Tetragonal FePt2Ni3 from first principles

The starting structure is that of NiPt (P4/mmm), with 1/3 of the Pt replaced by Fe in one ordered arrangement.

VASP relaxed the cell in PBEsol, with PBE PAW potentials (Fe, Ni, Pt), a 450 eV cutoff, Gaussian smearing of 0.1 eV. A copy was also relaxed with the machine-learned potential PET-OMat-S.

Computing times, on virtual CPUs of a shared server
Method | k-points | One run
PBEsol (VASP) | 14×14×4 | 2.8 min on 6 CPUs
PET-OMat-S | n/a | under 1 s on 1 CPU
One run is the wall time to compute the 6-atom cell from scratch, at fixed geometry with those k-points, plus any analysis of its bands, orbitals and charges, which differs between methods.

The density of states is a broadened average over interpolated bands, and can be 20% or more from the value at the Fermi level itself. Bulk FePt2Ni3 was computed with parallel spins. At its relaxed geometry under PBEsol, one antiparallel start ends about 35 meV per magnetic atom higher, and no other order was tried.

Property | PBEsol | PET-OMat-S
Formation energy (eV/atom) | −0.058 | −0.078
Bulk modulus (GPa) | 237 | 203
Density of states within 0.4 eV of E_F (states/eV per atom) | 1.26 | n/a
Shear modulus (GPa) | 95 | 75

The force field EAM has no result, as it relaxes the crystal to another structure.

At 0 K, PBEsol finds no imaginary vibration at the zone centre.

Tetragonal, P4/mmm (No. 123), with a = 2.635 Å, c = 10.584 Å
Fe 1a (0, 0, 0)
Ni 2h (1/2, 1/2, 0.1528), 1d (1/2, 1/2, 1/2)
Pt 2g (0, 0, 0.3286)